Relaxed structures: Tl2Ga2S3Te

In Tl2Ga2S3Te at 1 GPa, every Tl atom was replaced by K, Ag or Hg. Each began in the structure of Tl2Ga2S3Te, and the atoms and the lattice relaxed at 1 GPa within its symmetry.

Tl2Ga2S3Te (P3m1), at 1 GPa, relaxed in rVV10 (our DFT code):
{"group": "P3m1", "cell": {"a": 3.965, "c": 16.0}, "sites": [["Ga", "1a", 0, 0, 0.6651], ["Ga", "1c", "2/3", "1/3", 0.3282], ["S", "1a", 0, 0, 0.0809], ["S", "1c", "2/3", "1/3", 0.6067], ["S", "1c", "2/3", "1/3", 0.9123], ["Te", "1a", 0, 0, 0.4126], ["Tl", "1a", 0, 0, 0.8325], ["Tl", "1c", "2/3", "1/3", 0.1616]]}

Tl2Ga2S3Te (P3m1), at 1 GPa, relaxed in optB88-vdW (VASP):
{"group": "P3m1", "cell": {"a": 3.931, "c": 16.033}, "sites": [["Ga", "1a", 0, 0, 0.666], ["Ga", "1c", "2/3", "1/3", 0.3273], ["S", "1a", 0, 0, 0.0818], ["S", "1c", "2/3", "1/3", 0.6074], ["S", "1c", "2/3", "1/3", 0.9115], ["Te", "1a", 0, 0, 0.4118], ["Tl", "1a", 0, 0, 0.8315], ["Tl", "1c", "2/3", "1/3", 0.1626]]}

Tl2Ga2S3Te (P3m1), at 1 GPa, relaxed in LDA (CP2K):
{"group": "P3m1", "cell": {"a": 3.84, "c": 15.64}, "sites": [["Ga", "1a", 0, 0, 0.6665], ["Ga", "1c", "2/3", "1/3", 0.3268], ["S", "1a", 0, 0, 0.08], ["S", "1c", "2/3", "1/3", 0.6067], ["S", "1c", "2/3", "1/3", 0.9134], ["Te", "1a", 0, 0, 0.4125], ["Tl", "1a", 0, 0, 0.8319], ["Tl", "1c", "2/3", "1/3", 0.1622]]}

K2Ga2S3Te (P3m1), at 1 GPa, relaxed in rVV10 (our DFT code):
{"group": "P3m1", "cell": {"a": 4.176, "c": 15.923}, "sites": [["Ga", "1a", 0, 0, 0.6131], ["Ga", "1c", "2/3", "1/3", 0.3489], ["K", "1a", 0, 0, 0.8173], ["K", "1c", "2/3", "1/3", 0.1439], ["S", "1a", 0, 0, 0.0029], ["S", "1c", "2/3", "1/3", 0.6698], ["S", "1c", "2/3", "1/3", 0.9625], ["Te", "1a", 0, 0, 0.4416]]}

K2Ga2S3Te (P3m1), at 1 GPa, relaxed in optB88-vdW (VASP):
{"group": "P3m1", "cell": {"a": 4.152, "c": 15.868}, "sites": [["Ga", "1a", 0, 0, 0.6132], ["Ga", "1c", "2/3", "1/3", 0.3494], ["K", "1a", 0, 0, 0.8176], ["K", "1c", "2/3", "1/3", 0.1434], ["S", "1a", 0, 0, 0.0031], ["S", "1c", "2/3", "1/3", 0.6691], ["S", "1c", "2/3", "1/3", 0.9621], ["Te", "1a", 0, 0, 0.4422]]}

K2Ga2S3Te (P3m1), at 1 GPa, relaxed in r2SCAN+D3(BJ) (our DFT code):
{"group": "P3m1", "cell": {"a": 4.102, "c": 15.72}, "sites": [["Ga", "1a", 0, 0, 0.6131], ["Ga", "1c", "2/3", "1/3", 0.352], ["K", "1a", 0, 0, 0.8172], ["K", "1c", "2/3", "1/3", 0.144], ["S", "1a", 0, 0, 0.0019], ["S", "1c", "2/3", "1/3", 0.6654], ["S", "1c", "2/3", "1/3", 0.9626], ["Te", "1a", 0, 0, 0.4438]]}

Ag2Ga2S3Te (P3m1), at 1 GPa, relaxed in rVV10 (our DFT code):
{"group": "P3m1", "cell": {"a": 4.224, "c": 12.522}, "sites": [["Ag", "1a", 0, 0, 0.8955], ["Ag", "1c", "2/3", "1/3", 0.0956], ["Ga", "1a", 0, 0, 0.6864], ["Ga", "1c", "2/3", "1/3", 0.3002], ["S", "1a", 0, 0, 0.1118], ["S", "1c", "2/3", "1/3", 0.6224], ["S", "1c", "2/3", "1/3", 0.8889], ["Te", "1a", 0, 0, 0.3993]]}

Ag2Ga2S3Te (P3m1), at 1 GPa, relaxed in optB88-vdW (VASP):
{"group": "P3m1", "cell": {"a": 4.194, "c": 12.451}, "sites": [["Ag", "1a", 0, 0, 0.8973], ["Ag", "1c", "2/3", "1/3", 0.0941], ["Ga", "1a", 0, 0, 0.6891], ["Ga", "1c", "2/3", "1/3", 0.298], ["S", "1a", 0, 0, 0.1117], ["S", "1c", "2/3", "1/3", 0.624], ["S", "1c", "2/3", "1/3", 0.888], ["Te", "1a", 0, 0, 0.3978]]}

Ag2Ga2S3Te (P3m1), at 1 GPa, relaxed in r2SCAN+D3(BJ) (our DFT code):
{"group": "P3m1", "cell": {"a": 4.131, "c": 12.448}, "sites": [["Ag", "1a", 0, 0, 0.8965], ["Ag", "1c", "2/3", "1/3", 0.0949], ["Ga", "1a", 0, 0, 0.6924], ["Ga", "1c", "2/3", "1/3", 0.2955], ["S", "1a", 0, 0, 0.1092], ["S", "1c", "2/3", "1/3", 0.6281], ["S", "1c", "2/3", "1/3", 0.8901], ["Te", "1a", 0, 0, 0.3932]]}

Hg2Ga2S3Te (P3m1), at 1 GPa, relaxed in rVV10 (our DFT code):
{"group": "P3m1", "cell": {"a": 4.08, "c": 14.716}, "sites": [["Ga", "1a", 0, 0, 0.6706], ["Ga", "1c", "2/3", "1/3", 0.3223], ["Hg", "1a", 0, 0, 0.8489], ["Hg", "1c", "2/3", "1/3", 0.1445], ["S", "1a", 0, 0, 0.0837], ["S", "1c", "2/3", "1/3", 0.6083], ["S", "1c", "2/3", "1/3", 0.911], ["Te", "1a", 0, 0, 0.4106]]}

Hg2Ga2S3Te (P3m1), at 1 GPa, relaxed in optB88-vdW (VASP):
{"group": "P3m1", "cell": {"a": 4.013, "c": 14.916}, "sites": [["Ga", "1a", 0, 0, 0.6719], ["Ga", "1c", "2/3", "1/3", 0.3214], ["Hg", "1a", 0, 0, 0.845], ["Hg", "1c", "2/3", "1/3", 0.1485], ["S", "1a", 0, 0, 0.0822], ["S", "1c", "2/3", "1/3", 0.6085], ["S", "1c", "2/3", "1/3", 0.913], ["Te", "1a", 0, 0, 0.4096]]}

Hg2Ga2S3Te (P3m1), at 1 GPa, relaxed in r2SCAN+D3(BJ) (our DFT code):
{"group": "P3m1", "cell": {"a": 3.964, "c": 14.769}, "sites": [["Ga", "1a", 0, 0, 0.6741], ["Ga", "1c", "2/3", "1/3", 0.3192], ["Hg", "1a", 0, 0, 0.8457], ["Hg", "1c", "2/3", "1/3", 0.1475], ["S", "1a", 0, 0, 0.0844], ["S", "1c", "2/3", "1/3", 0.6123], ["S", "1c", "2/3", "1/3", 0.911], ["Te", "1a", 0, 0, 0.4058]]}

Hg2Ga2S3Te (P3m1), at 1 GPa, relaxed in LDA (CP2K):
{"group": "P3m1", "cell": {"a": 3.959, "c": 14.275}, "sites": [["Ga", "1a", 0, 0, 0.6726], ["Ga", "1c", "2/3", "1/3", 0.3202], ["Hg", "1a", 0, 0, 0.8497], ["Hg", "1c", "2/3", "1/3", 0.1434], ["S", "1a", 0, 0, 0.082], ["S", "1c", "2/3", "1/3", 0.6099], ["S", "1c", "2/3", "1/3", 0.9122], ["Te", "1a", 0, 0, 0.41]]}
